Trigonal CaMgGe2O6 from first principles

This crystal was built from CaMgC2O6 (R-3) by replacing C by Ge.

The geometry is from PBEsol (VASP, 520 eV cutoff) under symmetry constraints. Single-point runs followed with the hybrid HSE06@PBE (GPAW). Values from the machine-learned potential PET-OMAD-S follow a separate relaxation.

Computing times, on virtual CPUs of a shared server
Method | k-points | One run
PBEsol (VASP) | 7×7×7 | not given
r2SCAN (VASP) | 7×7×7 | not given
HSE06@PBE (GPAW) | 4×4×4 | 7.7 min on 4 CPUs
PET-OMAD-S | n/a | under 1 s on 1 CPU
One run is the wall time to compute the 10-atom cell from scratch, at fixed geometry with those k-points, plus any analysis of its bands, orbitals and charges, which differs between methods.

An atom moved by 1.1 Å as the cell relaxed, so its bonds may not be those that it was built with. The thermal expansion is from quasi-harmonic theory to first order, for the perfect crystal. Against 85 measured crystals, PBEsol's mean coefficient was typically 8% off in insulators and 12% in metals, mostly too low, and one time in ten a quarter off or more. The phonons were computed in supercells, with k-meshes of their own. The learned potential's expansion is only a rough guide: typically 10% off PBEsol's, and at times a third or more.

Trigonal, R-3 (No. 148, hexagonal axes), with a = 5.030 Å, c = 16.812 Å
Ge 6c (0, 0, 0.1772)
O 18f (0.3220, 0.0186, 0.1052)
Mg 3b (0, 0, 1/2)
Ca 3a (0, 0, 0)

Method | Band gap (eV) | Formation energy (eV/atom) | Volume per atom (Å³) | Mean linear thermal expansion coefficient at 300 K (10⁻⁶/K)
PBEsol | 3.97 | −2.321 | 12.28 | 7.73
HSE06@PBE | 5.70 | n/a | n/a | n/a
PET-OMAD-S | n/a | n/a | 12.26 | 6.20

In PBEsol the gap is indirect; the valence edge is mainly O p; the conduction edge is mainly Ge s and O s.

At 0 K, PBEsol finds no imaginary vibration at the zone centre.